Relaxed structures: CsAuBr2Cl

Shear strain was applied to CsAuBr2Cl between [100] and [010]. The strain is the decrease of the right angle between them, in hundredths of a radian. Indices refer to the conventional cell of the ordered crystal (Cm). On the tetragonal axes of the simpler crystal in which Cl and Br aren't told apart, [010] is of the type <110> and [100] is of the type <110>. Only the atoms relaxed in the strained cells.

CsAuBr2Cl (Cm), +1.12% shear strain between [100] and [010], relaxed in PBEsol (GPAW):
10
Lattice="-5.3794 -5.3995 0.0011 -5.3193 5.3396 0.0011 5.3429 0.0299 -5.5452" pbc="T T T"
Au -0.032 -0.001 -5.48
Cl -0.038 -0.002 -3.148
Cs -2.689 -2.687 -2.783
Cs -2.661 2.666 -2.79
Br -5.374 -0.029 -2.384
Br -5.345 -2.886 -0.008
Au -10.653 -0.061 -0.006
Cl -8.291 -0.063 -0.012
Br -2.433 -0.001 -0.007
Br -5.298 2.824 -0.005

CsAuBr2Cl (Cm), +2.25% shear strain between [100] and [010], relaxed in PBEsol (GPAW):
10
Lattice="-5.4097 -5.4297 0.0012 -5.2889 5.3093 0.0011 5.3429 0.0601 -5.5452" pbc="T T T"
Au -0.032 -0.002 -5.48
Cl -0.039 -0.004 -3.148
Cs -2.702 -2.697 -2.78
Cs -2.647 2.656 -2.794
Br -5.374 -0.059 -2.384
Br -5.368 -2.917 -0.009
Au -10.653 -0.123 -0.006
Cl -8.291 -0.127 -0.011
Br -2.433 -0.002 -0.007
Br -5.275 2.792 -0.004

CsAuBr2Cl (Cm), +3.38% shear strain between [100] and [010], relaxed in PBEsol (GPAW):
10
Lattice="-5.4401 -5.4599 0.0012 -5.2586 5.2791 0.0011 5.3429 0.0903 -5.5452" pbc="T T T"
Au -0.032 -0.002 -5.48
Cl -0.039 -0.005 -3.148
Cs -2.715 -2.707 -2.777
Cs -2.632 2.645 -2.798
Br -5.375 -0.088 -2.384
Br -5.391 -2.949 -0.01
Au -10.653 -0.185 -0.006
Cl -8.291 -0.19 -0.011
Br -2.433 -0.003 -0.007
Br -5.252 2.761 -0.003
